Relaxed structures: In6P4AsSb

In In6P4AsSb, every In atom was replaced by Al or Ga. Each began in the structure of In6P4AsSb, and the atoms and the lattice relaxed within its symmetry.

In6P4AsSb (Cm), relaxed in PBE (VASP):
{"group": "Cm", "cell": {"a": 22.443, "b": 4.319, "c": 7.49, "beta": 109.44}, "sites": [["As", "2a", 0.3728, 0.5, 0.8745], ["In", "2a", 0.1675, 0, 0.4997], ["In", "2a", 0.1751, 0.5, 0.0098], ["In", "2a", 0.3302, 0, 0.9996], ["In", "2a", 0.3337, 0.5, 0.4947], ["In", "2a", 0.4959, 0, 0.4776], ["In", "2a", 0.4976, 0.5, 0.02], ["P", "2a", 0.0426, 0, 0.3806], ["P", "2a", 0.2091, 0, 0.8731], ["P", "2a", 0.21, 0.5, 0.3792], ["P", "2a", 0.3728, 0, 0.3677], ["Sb", "2a", 0.0428, 0.5, 0.8735]]}

Al6P4AsSb (Cm), relaxed in PBE (VASP):
{"group": "Cm", "cell": {"a": 20.794, "b": 4.003, "c": 6.938, "beta": 109.44}, "sites": [["Al", "2a", 0.1677, 0, 0.4998], ["Al", "2a", 0.1763, 0.5, 0.0103], ["Al", "2a", 0.3299, 0, 0.0004], ["Al", "2a", 0.3335, 0.5, 0.4943], ["Al", "2a", 0.4957, 0, 0.4741], ["Al", "2a", 0.4969, 0.5, 0.0221], ["As", "2a", 0.3722, 0.5, 0.8748], ["P", "2a", 0.0428, 0, 0.381], ["P", "2a", 0.2094, 0, 0.8729], ["P", "2a", 0.2102, 0.5, 0.3794], ["P", "2a", 0.3726, 0, 0.3676], ["Sb", "2a", 0.0429, 0.5, 0.8733]]}

Ga6P4AsSb (Cm), relaxed in PBE (VASP):
{"group": "Cm", "cell": {"a": 20.8, "b": 4.006, "c": 6.941, "beta": 109.45}, "sites": [["As", "2a", 0.3728, 0.5, 0.8755], ["Ga", "2a", 0.1675, 0, 0.4999], ["Ga", "2a", 0.1754, 0.5, 0.0094], ["Ga", "2a", 0.33, 0, 0.9998], ["Ga", "2a", 0.3337, 0.5, 0.4942], ["Ga", "2a", 0.4959, 0, 0.4766], ["Ga", "2a", 0.4975, 0.5, 0.0214], ["P", "2a", 0.0422, 0, 0.3793], ["P", "2a", 0.2096, 0, 0.874], ["P", "2a", 0.2102, 0.5, 0.3786], ["P", "2a", 0.3727, 0, 0.3669], ["Sb", "2a", 0.0425, 0.5, 0.8744]]}

Ga6P4AsSb (Cm), held on the lattice of In6P4AsSb, relaxed in PBE (VASP):
{"group": "Cm", "cell": {"a": 22.443, "b": 4.319, "c": 7.49, "beta": 109.44}, "sites": [["As", "2a", 0.3731, 0.5, 0.8782], ["Ga", "2a", 0.1686, 0, 0.5001], ["Ga", "2a", 0.1747, 0.5, 0.008], ["Ga", "2a", 0.3305, 0, 0.0025], ["Ga", "2a", 0.3331, 0.5, 0.4937], ["Ga", "2a", 0.4957, 0, 0.4777], ["Ga", "2a", 0.4973, 0.5, 0.0201], ["P", "2a", 0.0402, 0, 0.373], ["P", "2a", 0.2108, 0.5, 0.376], ["P", "2a", 0.2113, 0, 0.8783], ["P", "2a", 0.3729, 0, 0.3668], ["Sb", "2a", 0.0419, 0.5, 0.8757]]}
